Relaxed structures: GeBi2S2Te2

Sheets with different numbers of (0001) layers were taken from layered GeBi2S2Te2, stacked as in the bulk. Indices refer to the conventional cell of the ordered crystal (R3m). Each sheet stands free in vacuum, and its atoms and in-plane lattice relaxed.

GeBi2S2Te2 (R3m), relaxed in rVV10:
{"group": "R3m", "cell": {"a": 4.215, "c": 40.43}, "sites": [["Bi", "3a", 0, 0, 0.0033], ["Bi", "3a", 0, 0, 0.5612], ["Ge", "3a", 0, 0, 0.4416], ["S", "3a", 0, 0, 0.1329], ["S", "3a", 0, 0, 0.861], ["Te", "3a", 0, 0, 0.2831], ["Te", "3a", 0, 0, 0.7169]]}

A sheet of GeBi2S2Te2 (R3m), 1 layer, relaxed in rVV10:
7
Lattice="4.1921 0 0 -2.0961 3.6305 0 0 0 23.9834" pbc="T T F"
S 0 0 6.463
Ge 2.096 1.21 7.431
Te 0 2.42 9.835
Bi 0 0 11.728
Te 2.096 1.21 13.94
Bi 0 2.42 16.152
S 0 0 17.527

A sheet of GeBi2S2Te2 (R3m), 2 layers, relaxed in rVV10:
14
Lattice="4.2008 0 0 -2.1004 3.638 0 0 0 37.4559" pbc="T T F"
S 0 0 6.421
Ge 2.1 1.213 7.381
Te 0 2.425 9.787
Bi 0 0 11.675
Te 2.1 1.213 13.886
Bi 0 2.425 16.089
S 0 0 17.468
S 2.1 1.213 20.007
Ge 0 2.425 20.988
Te 0 0 23.353
Bi 2.1 1.213 25.247
Te 0 2.425 27.454
Bi 0 0 29.666
S 2.1 1.213 31.035
